Sc3AlGe2Se2 (I4/mmm)

This crystal was modelled from Sc2GeSe (Pmmn) by rearranging the Ge and Se atoms into a pattern of space group P4/mmm, then replacing 25% of the Sc by Al in an ordered pattern.

Method
We optimised the atoms and lattice with plane-wave r2SCAN in VASP, keeping the symmetry. For comparison we relaxed it with PBEsol (GPAW) and the machine-learned potential SevenNet-0.

Computing times, on virtual CPUs of a shared Intel Xeon server
Method | k-points | One run
r2SCAN (VASP) | 7×7×7 | not given
PBEsol (GPAW) | 7×7×7 | 3.3 min on 6 CPUs
SevenNet-0 | n/a | under 1 s on 1 CPU
One run is the wall time to compute the 8-atom cell from scratch, at fixed geometry with those k-points, plus any analysis of its bands, orbitals and charges, which differs between methods.

The density of states is a broadened average over interpolated bands, and can be 20% or more from the value at the Fermi level itself.

Properties
Property | Method and value
Formation energy (eV/atom) | r2SCAN gives −1.067, PBEsol gives −0.976, SevenNet-0 gives −0.975
Volume per atom (Å³) | r2SCAN gives 20.53, PBEsol gives 19.85, SevenNet-0 gives 20.74
Bulk modulus (GPa) | r2SCAN gives 81, PBEsol gives 83
Density of states within 0.4 eV of E_F (states/eV per atom) | r2SCAN gives 0.26, PBEsol gives 0.31

It has no band gap in r2SCAN, and the states at the Fermi level are mainly Sc d.

Stability
At 0 K, PBEsol in the program VASP finds it unstable, with imaginary vibration at the zone centre (down to 41i cm⁻¹). Its r2SCAN energy of mixing from Sc2GeSe and Al2GeSe in the P4/mmm structure is +48 meV/atom.

Structure
The crystal is tetragonal (I4/mmm). Its primitive cell in JSON:
{"lattice_angstrom": [[3.9753, 0.0, -3.8965], [-3.8965, 0.0, -3.9753], [0.0394, 5.3006, -3.9359]], "species": ["Al", "Sc", "Sc", "Sc", "Ge", "Ge", "Se", "Se"], "fractional": [[0.3765, 0.3765, 0.0], [0.8765, 0.8765, 0.0], [0.6265, 0.1265, 0.5], [0.1265, 0.6265, 0.5], [0.6184, 0.6184, 0.5162], [0.1346, 0.1346, 0.4838], [0.3765, 0.8765, 0.0], [0.8765, 0.3765, 0.0]]}